Relaxed structures: Si4CGe3

One point defect at a time was put into Si4CGe3: Ge vacancy (site 2 of 2); F interstitial. The perfect cell has 32 atoms. Its lattice was held, and the atoms relaxed.

A neutral Ge vacancy (site 2 of 2) in Si4CGe3 (Amm2), 32-atom cell, relaxed in PBEsol (GPAW):
31
Lattice="0 -7.4734 0 7.4279 -3.7367 5.2639 -7.4279 3.7367 5.2639" pbc="T T T"
Ge -1.79 -5.57 1.322
Ge 1.857 -5.591 1.325
Ge -1.798 -1.792 1.314
Ge 1.857 -1.779 1.316
Si 0.044 -5.378 2.884
Si 3.67 -5.378 2.884
Si 0.036 -2.003 2.858
Si 3.678 -2.003 2.858
Ge -3.791 0.077 3.72
C -3.749 -3.679 3.829
C 0.018 -3.681 3.906
C 3.696 -3.681 3.906
Ge 0.292 -7.45 4.288
Ge 3.421 -7.45 4.288
Si -5.571 -3.682 4.934
Si -1.872 -3.681 4.959
Si 5.586 -3.681 4.959
Si 1.857 -3.624 4.977
Si 5.638 -7.419 5.203
Si -1.924 0.055 5.203
Si -5.571 0.051 5.258
Ge 1.857 -5.821 6.238
Si 1.857 -1.433 6.174
Ge -1.916 -5.529 6.578
Ge -1.924 -1.833 6.586
Si 3.616 -8.97 7.843
Si 0.098 -1.497 7.843
Si 0.06 -5.835 7.897
Si 3.654 -5.835 7.897
Ge 0.077 -3.659 8.984
C 0.035 -7.416 9.093

A neutral F interstitial in Si4CGe3 (Amm2), 32-atom cell, relaxed in PBEsol (GPAW):
33
Lattice="0 -7.4734 0 7.4279 -3.7367 5.2639 -7.4279 3.7367 5.2639" pbc="T T T"
Ge 1.746 -5.571 1.355
Ge 1.746 -1.923 1.355
Si 3.682 -5.408 2.74
Si 3.682 -2.085 2.74
Si -3.49 -5.324 2.779
Si -3.49 -2.17 2.779
Si -0.013 -5.315 2.863
Si -0.013 -2.178 2.863
C -2.814 -3.747 3.549
Ge 3.699 -7.484 3.925
C 3.636 -3.747 3.88
Ge -3.652 -0.01 3.858
Ge 0.011 -0.01 3.923
C 0.164 -3.747 4.065
F -5.207 -3.747 4.154
Si 5.383 -3.747 4.881
Si -1.607 -3.747 4.956
Si 1.939 -3.747 5.082
Si -5.566 -0.01 5.188
Si 1.856 -7.484 5.32
Si 5.569 -7.484 5.297
Si -6.396 -3.747 5.294
Si -1.848 -0.01 5.301
Ge 5.643 -9.442 6.505
Ge 5.643 -5.525 6.505
Ge -1.853 -5.562 6.563
Ge -1.853 -1.932 6.563
Ge 1.954 -5.637 6.701
Ge 1.954 -1.856 6.701
Si -0.041 -5.877 8.034
Si -0.041 -1.617 8.034
Ge -0.039 -3.747 9.132
C -0.36 -0.01 9.176
